Relaxed structures: CdZn3S4

In CdZn3S4, every Zn atom was replaced by Mg, Cu or Hg. Each began in the structure of CdZn3S4, and the atoms and the lattice relaxed within its symmetry.

CdMg3S4 (P3m1), relaxed in PBEsol (GPAW):
{"group": "P3m1", "cell": {"a": 4.034, "c": 26.174}, "sites": [["Cd", "1a", 0, 0, 0.4991], ["Cd", "1b", "1/3", "2/3", 0.7525], ["Mg", "1a", 0, 0, 0.0012], ["Mg", "1b", "1/3", "2/3", 0.1248], ["Mg", "1b", "1/3", "2/3", 0.3709], ["Mg", "1c", "2/3", "1/3", 0.2484], ["Mg", "1c", "2/3", "1/3", 0.6242], ["Mg", "1c", "2/3", "1/3", 0.8775], ["S", "1a", 0, 0, 0.0948], ["S", "1a", 0, 0, 0.5952], ["S", "1b", "1/3", "2/3", 0.2184], ["S", "1b", "1/3", "2/3", 0.4643], ["S", "1b", "1/3", "2/3", 0.8485], ["S", "1c", "2/3", "1/3", 0.3417], ["S", "1c", "2/3", "1/3", 0.7177], ["S", "1c", "2/3", "1/3", 0.9711]]}

CdCu3S4 (P3m1), relaxed in PBEsol (GPAW):
{"group": "P3m1", "cell": {"a": 3.725, "c": 24.831}, "sites": [["Cd", "1a", 0, 0, 0.4979], ["Cd", "1b", "1/3", "2/3", 0.7642], ["Cu", "1a", 0, 0, 0.0066], ["Cu", "1b", "1/3", "2/3", 0.1228], ["Cu", "1b", "1/3", "2/3", 0.3591], ["Cu", "1c", "2/3", "1/3", 0.2396], ["Cu", "1c", "2/3", "1/3", 0.6249], ["Cu", "1c", "2/3", "1/3", 0.8902], ["S", "1a", 0, 0, 0.0965], ["S", "1a", 0, 0, 0.597], ["S", "1b", "1/3", "2/3", 0.2126], ["S", "1b", "1/3", "2/3", 0.4487], ["S", "1b", "1/3", "2/3", 0.8638], ["S", "1c", "2/3", "1/3", 0.33], ["S", "1c", "2/3", "1/3", 0.7155], ["S", "1c", "2/3", "1/3", 0.9809]]}

CdHg3S4 (P3m1), relaxed in PBEsol (GPAW):
{"group": "P3m1", "cell": {"a": 4.157, "c": 27.122}, "sites": [["Cd", "1a", 0, 0, 0.5004], ["Cd", "1b", "1/3", "2/3", 0.7487], ["Hg", "1a", 0, 0, 0.9991], ["Hg", "1b", "1/3", "2/3", 0.125], ["Hg", "1b", "1/3", "2/3", 0.3769], ["Hg", "1c", "2/3", "1/3", 0.2509], ["Hg", "1c", "2/3", "1/3", 0.6252], ["Hg", "1c", "2/3", "1/3", 0.8734], ["S", "1a", 0, 0, 0.0933], ["S", "1a", 0, 0, 0.5935], ["S", "1b", "1/3", "2/3", 0.2191], ["S", "1b", "1/3", "2/3", 0.471], ["S", "1b", "1/3", "2/3", 0.842], ["S", "1c", "2/3", "1/3", 0.345], ["S", "1c", "2/3", "1/3", 0.7194], ["S", "1c", "2/3", "1/3", 0.9675]]}
